Relaxed structures: Ba3SrGe2Se8

In Ba3SrGe2Se8, every Se atom was replaced by S or Te. Each began in the structure of Ba3SrGe2Se8, and the atoms and the lattice relaxed within its symmetry.

Ba3SrGe2Se8 (Pm), relaxed in SG4 (VASP):
{"group": "Pm", "cell": {"a": 6.969, "b": 6.976, "c": 8.92, "beta": 108.73}, "sites": [["Ba", "1a", 0.2745, 0, 0.5718], ["Ba", "1b", 0.7359, 0.5, 0.4304], ["Ba", "1b", 0.7751, 0.5, 0.9471], ["Ge", "1a", 0.7876, 0, 0.2016], ["Ge", "1b", 0.2128, 0.5, 0.7986], ["Se", "1a", 0.5862, 0, 0.3691], ["Se", "1a", 0.6032, 0, 0.9296], ["Se", "1b", 0.3804, 0.5, 0.0735], ["Se", "1b", 0.4009, 0.5, 0.6202], ["Se", "2c", 0.0143, 0.259, 0.2618], ["Se", "2c", 0.994, 0.2342, 0.7405], ["Sr", "1a", 0.2271, 0, 0.0536]]}

Ba3SrGe2Se8 (Pm), relaxed in WC (SIESTA):
{"group": "Pm", "cell": {"a": 7.024, "b": 7.006, "c": 8.949, "beta": 108.69}, "sites": [["Ba", "1a", 0.2726, 0, 0.5711], ["Ba", "1b", 0.7375, 0.5, 0.431], ["Ba", "1b", 0.7718, 0.5, 0.9459], ["Ge", "1a", 0.7879, 0, 0.2007], ["Ge", "1b", 0.2134, 0.5, 0.7997], ["Se", "1a", 0.5863, 0, 0.3713], ["Se", "1a", 0.5995, 0, 0.926], ["Se", "1b", 0.3833, 0.5, 0.0778], ["Se", "1b", 0.4001, 0.5, 0.6169], ["Se", "2c", 0.0175, 0.2604, 0.261], ["Se", "2c", 0.9913, 0.233, 0.7413], ["Sr", "1a", 0.2302, 0, 0.055]]}

Ba3SrGe2S8 (Pm), relaxed in PBEsol (our DFT code):
{"group": "Pm", "cell": {"a": 6.712, "b": 6.694, "c": 8.624, "beta": 108.78}, "sites": [["Ba", "1a", 0.2843, 0, 0.5742], ["Ba", "1b", 0.7239, 0.5, 0.4274], ["Ba", "1b", 0.7822, 0.5, 0.9509], ["Ge", "1a", 0.7864, 0, 0.2034], ["Ge", "1b", 0.2138, 0.5, 0.7966], ["S", "1a", 0.5806, 0, 0.3596], ["S", "1a", 0.6069, 0, 0.9379], ["S", "1b", 0.377, 0.5, 0.0647], ["S", "1b", 0.4066, 0.5, 0.6297], ["S", "2c", 0.0012, 0.2385, 0.7393], ["S", "2c", 0.007, 0.2544, 0.2636], ["Sr", "1a", 0.2219, 0, 0.0497]]}

Ba3SrGe2S8 (Pm), relaxed in SG4 (VASP):
{"group": "Pm", "cell": {"a": 6.677, "b": 6.686, "c": 8.648, "beta": 108.9}, "sites": [["Ba", "1a", 0.2842, 0, 0.5749], ["Ba", "1b", 0.7243, 0.5, 0.4269], ["Ba", "1b", 0.7836, 0.5, 0.9519], ["Ge", "1a", 0.787, 0, 0.2041], ["Ge", "1b", 0.213, 0.5, 0.7959], ["S", "1a", 0.5806, 0, 0.359], ["S", "1a", 0.6097, 0, 0.9392], ["S", "1b", 0.3747, 0.5, 0.0631], ["S", "1b", 0.4069, 0.5, 0.6309], ["S", "2c", 0.0081, 0.2544, 0.2646], ["S", "2c", 0.9996, 0.2388, 0.7381], ["Sr", "1a", 0.2204, 0, 0.0487]]}

Ba3SrGe2S8 (Pm), relaxed in WC (SIESTA):
{"group": "Pm", "cell": {"a": 6.708, "b": 6.696, "c": 8.71, "beta": 109.01}, "sites": [["Ba", "1a", 0.2845, 0, 0.5753], ["Ba", "1b", 0.7242, 0.5, 0.4267], ["Ba", "1b", 0.7812, 0.5, 0.9512], ["Ge", "1a", 0.7894, 0, 0.2045], ["Ge", "1b", 0.2111, 0.5, 0.7956], ["S", "1a", 0.5809, 0, 0.3606], ["S", "1a", 0.6089, 0, 0.9371], ["S", "1b", 0.3741, 0.5, 0.0656], ["S", "1b", 0.4059, 0.5, 0.6283], ["S", "2c", 0.0131, 0.2573, 0.2652], ["S", "2c", 0.9953, 0.2358, 0.7376], ["Sr", "1a", 0.2231, 0, 0.0497]]}

Ba3SrGe2Te8 (Pm), unstable to distortion according to a learned potential, relaxed in PBEsol (our DFT code):
{"group": "Pm", "cell": {"a": 7.563, "b": 7.53, "c": 9.263, "beta": 107.85}, "sites": [["Ba", "1a", 0.2541, 0, 0.5618], ["Ba", "1b", 0.7553, 0.5, 0.9374], ["Ba", "1b", 0.758, 0.5, 0.4397], ["Ge", "1a", 0.7825, 0, 0.1938], ["Ge", "1b", 0.2191, 0.5, 0.8075], ["Sr", "1a", 0.2417, 0, 0.0625], ["Te", "1a", 0.5889, 0, 0.9108], ["Te", "1a", 0.5963, 0, 0.3858], ["Te", "1b", 0.3904, 0.5, 0.6028], ["Te", "1b", 0.3958, 0.5, 0.095], ["Te", "2c", 0.0134, 0.2605, 0.2506], ["Te", "2c", 0.9956, 0.233, 0.7509]]}

Ba3SrGe2Te8 (Pm), unstable to distortion according to a learned potential, relaxed in SG4 (VASP):
{"group": "Pm", "cell": {"a": 7.509, "b": 7.508, "c": 9.284, "beta": 108.03}, "sites": [["Ba", "1a", 0.251, 0, 0.5612], ["Ba", "1b", 0.7549, 0.5, 0.9374], ["Ba", "1b", 0.7616, 0.5, 0.4404], ["Ge", "1a", 0.7827, 0, 0.1935], ["Ge", "1b", 0.2185, 0.5, 0.8078], ["Sr", "1a", 0.2425, 0, 0.0627], ["Te", "1a", 0.5902, 0, 0.91], ["Te", "1a", 0.5995, 0, 0.3876], ["Te", "1b", 0.387, 0.5, 0.6015], ["Te", "1b", 0.3945, 0.5, 0.0955], ["Te", "2c", 0.0153, 0.2614, 0.2501], ["Te", "2c", 0.9935, 0.2321, 0.7511]]}

Ba3SrGe2Te8 (Pm), unstable to distortion according to a learned potential, relaxed in WC (SIESTA):
{"group": "Pm", "cell": {"a": 7.581, "b": 7.549, "c": 9.265, "beta": 107.7}, "sites": [["Ba", "1a", 0.2467, 0, 0.5595], ["Ba", "1b", 0.7497, 0.5, 0.9363], ["Ba", "1b", 0.7641, 0.5, 0.4414], ["Ge", "1a", 0.7818, 0, 0.1919], ["Ge", "1b", 0.2204, 0.5, 0.8097], ["Sr", "1a", 0.2473, 0, 0.0638], ["Te", "1a", 0.5883, 0, 0.9051], ["Te", "1a", 0.5997, 0, 0.3909], ["Te", "1b", 0.3876, 0.5, 0.5981], ["Te", "1b", 0.3967, 0.5, 0.1013], ["Te", "2c", 0.0167, 0.2616, 0.2479], ["Te", "2c", 0.9922, 0.2327, 0.7531]]}

Ba3SrGe2S8 (Pm), held on the lattice of Ba3SrGe2Se8, relaxed in r2SCAN (our DFT code):
{"group": "Pm", "cell": {"a": 7.132, "b": 7.12, "c": 9.001, "beta": 108.38}, "sites": [["Ba", "1a", 0.2666, 0, 0.5666], ["Ba", "1b", 0.7379, 0.5, 0.4327], ["Ba", "1b", 0.7838, 0.5, 0.9525], ["Ge", "1a", 0.77, 0, 0.1973], ["Ge", "1b", 0.2293, 0.5, 0.8035], ["S", "1a", 0.5721, 0, 0.3471], ["S", "1a", 0.5995, 0, 0.9447], ["S", "1b", 0.3888, 0.5, 0.0579], ["S", "1b", 0.4137, 0.5, 0.643], ["S", "2c", 0.0261, 0.2529, 0.7483], ["S", "2c", 0.9795, 0.2412, 0.2563], ["Sr", "1a", 0.227, 0, 0.0456]]}

Ba3SrGe2S8 (Pm), held on the lattice of Ba3SrGe2Se8, relaxed in PBEsol (our DFT code):
{"group": "Pm", "cell": {"a": 7.009, "b": 6.985, "c": 8.883, "beta": 108.54}, "sites": [["Ba", "1a", 0.2681, 0, 0.5676], ["Ba", "1b", 0.7377, 0.5, 0.4325], ["Ba", "1b", 0.7833, 0.5, 0.9515], ["Ge", "1a", 0.7713, 0, 0.1978], ["Ge", "1b", 0.2282, 0.5, 0.8028], ["S", "1a", 0.5718, 0, 0.3508], ["S", "1a", 0.5972, 0, 0.9408], ["S", "1b", 0.3904, 0.5, 0.0616], ["S", "1b", 0.4141, 0.5, 0.6391], ["S", "2c", 0.0204, 0.2485, 0.7465], ["S", "2c", 0.9855, 0.2455, 0.2577], ["Sr", "1a", 0.226, 0, 0.0471]]}

Ba3SrGe2S8 (Pm), held on the lattice of Ba3SrGe2Se8, relaxed in SG4 (VASP):
{"group": "Pm", "cell": {"a": 6.97, "b": 6.976, "c": 8.919, "beta": 108.72}, "sites": [["Ba", "1a", 0.2664, 0, 0.5681], ["Ba", "1b", 0.7407, 0.5, 0.4326], ["Ba", "1b", 0.7837, 0.5, 0.9523], ["Ge", "1a", 0.7723, 0, 0.1983], ["Ge", "1b", 0.2268, 0.5, 0.8023], ["S", "1a", 0.5732, 0, 0.3502], ["S", "1a", 0.6, 0, 0.9422], ["S", "1b", 0.3876, 0.5, 0.06], ["S", "1b", 0.413, 0.5, 0.6402], ["S", "2c", 0.0183, 0.2487, 0.7454], ["S", "2c", 0.9873, 0.2454, 0.2582], ["Sr", "1a", 0.2253, 0, 0.0465]]}

Ba3SrGe2S8 (Pm), held on the lattice of Ba3SrGe2Se8, relaxed in WC (SIESTA):
{"group": "Pm", "cell": {"a": 7.024, "b": 7.006, "c": 8.951, "beta": 108.69}, "sites": [["Ba", "1a", 0.2683, 0, 0.5687], ["Ba", "1b", 0.7389, 0.5, 0.4321], ["Ba", "1b", 0.7809, 0.5, 0.9511], ["Ge", "1a", 0.7744, 0, 0.1984], ["Ge", "1b", 0.2254, 0.5, 0.8022], ["S", "1a", 0.5734, 0, 0.3526], ["S", "1a", 0.5984, 0, 0.9392], ["S", "1b", 0.3877, 0.5, 0.0633], ["S", "1b", 0.4122, 0.5, 0.6368], ["S", "2c", 0.0148, 0.2461, 0.7451], ["S", "2c", 0.9916, 0.2478, 0.2586], ["Sr", "1a", 0.2278, 0, 0.0482]]}
